Relaxed structures: Ba2SrFeO6

Films of Ba2SrFeO6 with (100) faces were cut to different thicknesses. Each has the bulk's composition, and bare surfaces. Indices refer to the conventional cell of the ordered crystal (I4/m). On the cubic axes of the simpler crystal in which Fe and Sr aren't told apart, (100) is of the type {110}. The in-plane lattice was held at the bulk's, and all atoms relaxed.

The (100) surface of Ba2SrFeO6 (I4/m), 5.9 Å film, spin-polarized, relaxed in PBEsol:
20
Lattice="8.3631 0 0 0 5.8976 0 0 0 18.7376" pbc="T T F"
O 0 1.571 7.036
O 0 4.336 7.024
Sr 4.182 2.952 7.599
Fe 0 2.958 7.97
O 1.874 2.956 8.015
O 6.489 2.956 8.015
Ba 1.869 0.003 8.223
Ba 6.494 0.003 8.223
O 4.182 1.299 9.177
O 4.182 4.601 9.184
O 0 1.65 9.56
O 0 4.245 9.553
Ba 2.313 2.946 10.515
Ba 6.05 2.946 10.515
O 2.307 5.89 10.723
O 6.056 5.89 10.723
Fe 4.182 5.888 10.767
Sr 0 5.894 11.138
O 4.182 1.378 11.702
O 4.182 4.51 11.714

The (100) surface of Ba2SrFeO6 (I4/m), 5.9 Å film, spin-polarized, relaxed in r2SCAN:
20
Lattice="8.413 0 0 0 5.9489 0 0 0 18.7376" pbc="T T F"
O 0 4.415 6.939
O 0 1.601 7.071
Sr 4.206 2.984 7.618
Fe 0 3.117 8.027
O 1.882 3.066 8.031
O 6.531 3.066 8.031
Ba 1.888 5.937 8.163
Ba 6.525 5.937 8.163
O 4.206 4.666 9.198
O 4.206 1.397 9.314
O 0 1.577 9.424
O 0 4.257 9.54
Ba 2.319 2.986 10.575
Ba 6.094 2.986 10.575
Fe 4.206 5.807 10.711
O 2.324 5.857 10.707
O 6.089 5.857 10.707
Sr 0 5.94 11.12
O 4.206 1.374 11.667
O 4.206 4.508 11.799

The (100) surface of Ba2SrFeO6 (I4/m), 8.8 Å film, spin-polarized, relaxed in PBEsol:
30
Lattice="8.3631 0 0 0 5.8976 0 0 0 21.6865" pbc="T T F"
O 0 1.633 6.721
O 0 4.413 6.941
Fe 0 2.868 7.898
Sr 4.182 2.984 7.917
O 1.873 2.849 7.99
O 6.49 2.849 7.99
Ba 1.887 0.091 8.099
Ba 6.476 0.091 8.099
O 0 4.381 9.087
O 0 1.682 9.313
O 4.182 4.72 9.373
O 4.182 1.411 9.609
Sr 0 0 10.843
O 2.343 0 10.843
Fe 4.182 0 10.843
O 6.02 0 10.843
Ba 2.127 2.949 10.843
Ba 6.236 2.949 10.843
O 4.182 4.487 12.078
O 4.182 1.178 12.313
O 0 4.215 12.373
O 0 1.516 12.599
Ba 1.887 5.807 13.587
Ba 6.476 5.807 13.587
O 1.873 3.049 13.697
O 6.49 3.049 13.697
Sr 4.182 2.913 13.77
Fe 0 3.029 13.788
O 0 1.484 14.746
O 0 4.265 14.966

The (100) surface of Ba2SrFeO6 (I4/m), 8.8 Å film, spin-polarized, relaxed in r2SCAN:
30
Lattice="8.413 0 0 0 5.9489 0 0 0 21.6865" pbc="T T F"
O 0 1.703 6.675
O 0 4.46 6.891
Fe 0 2.918 7.893
O 1.872 2.88 7.934
O 6.541 2.88 7.934
Sr 4.206 3.002 7.891
Ba 1.908 0.087 8.083
Ba 6.505 0.087 8.083
O 0 4.406 9.082
O 0 1.696 9.282
O 4.206 4.704 9.416
O 4.206 1.369 9.541
Sr 0 0 10.843
O 2.363 0 10.843
Fe 4.206 0 10.843
O 6.05 0 10.843
Ba 2.139 2.974 10.843
Ba 6.274 2.974 10.843
O 4.206 4.579 12.145
O 4.206 1.245 12.271
O 0 4.253 12.405
O 0 1.543 12.605
Ba 1.908 5.862 13.603
Ba 6.505 5.862 13.603
Sr 4.206 2.947 13.795
Fe 0 3.031 13.793
O 1.872 3.069 13.752
O 6.541 3.069 13.752
O 0 1.489 14.796
O 0 4.246 15.011

The (100) surface of Ba2SrFeO6 (I4/m), 11.8 Å film, spin-polarized, relaxed in PBEsol:
40
Lattice="8.3631 0 0 0 5.8976 0 0 0 24.6354" pbc="T T F"
O 0 1.591 6.855
O 0 4.279 6.862
Sr 4.182 2.954 7.739
Fe 0 2.941 7.991
O 1.855 2.934 8.034
O 6.508 2.934 8.034
Ba 1.832 5.856 8.118
Ba 6.531 5.856 8.118
O 4.182 4.804 9.062
O 0 1.572 9.327
O 4.182 1.455 9.447
O 0 4.217 9.401
O 2.341 0 10.683
Fe 4.182 0 10.655
O 6.022 0 10.683
Ba 2.09 2.882 10.749
Ba 6.273 2.882 10.749
Sr 0 5.866 11.091
O 4.182 4.429 11.702
O 4.182 1.153 12.065
O 0 1.796 12.571
O 0 4.417 12.933
Sr 4.182 2.98 13.545
Ba 2.092 0.067 13.887
Ba 6.272 0.067 13.887
Fe 0 2.949 13.98
O 1.841 2.949 13.953
O 6.522 2.949 13.953
O 0 1.494 15.188
O 4.182 4.629 15.235
O 4.182 1.377 15.308
O 0 4.042 15.574
Ba 2.35 2.99 16.517
Ba 6.013 2.99 16.517
O 2.326 0.015 16.602
Fe 4.182 0.007 16.645
O 6.037 0.015 16.602
Sr 0 5.893 16.896
O 4.182 1.357 17.781
O 4.182 4.567 17.773

The (100) surface of Ba2SrFeO6 (I4/m), 11.8 Å film, spin-polarized, relaxed in r2SCAN:
40
Lattice="8.413 0 0 0 5.9489 0 0 0 24.6354" pbc="T T F"
O 0 4.106 6.613
O 0 1.424 7.03
Sr 4.206 2.96 7.744
O 1.834 3.129 7.863
O 6.579 3.129 7.863
Fe 0 3.002 7.983
Ba 1.954 5.886 8.156
Ba 6.458 5.886 8.156
O 4.206 1.238 9.209
O 0 1.633 9.234
O 0 4.295 9.294
O 4.206 4.579 9.35
O 2.35 0.003 10.726
O 6.063 0.003 10.726
Fe 4.206 5.944 10.714
Ba 2.139 2.996 10.817
Ba 6.274 2.996 10.817
Sr 0 5.948 11.027
O 4.206 1.367 11.909
O 4.206 4.668 12.006
O 0 4.255 12.63
O 0 1.608 12.726
Sr 4.206 2.976 13.608
Ba 2.067 5.928 13.818
Ba 6.346 5.928 13.818
Fe 0 2.98 13.921
O 1.856 2.972 13.909
O 6.557 2.972 13.909
O 0 4.344 15.286
O 4.206 4.628 15.342
O 4.206 1.341 15.402
O 0 1.736 15.426
Ba 2.252 3.038 16.479
Ba 6.161 3.038 16.479
Fe 4.206 5.922 16.653
O 2.373 5.795 16.773
O 6.04 5.795 16.773
Sr 0 0.014 16.892
O 4.206 1.55 17.605
O 4.206 4.817 18.023
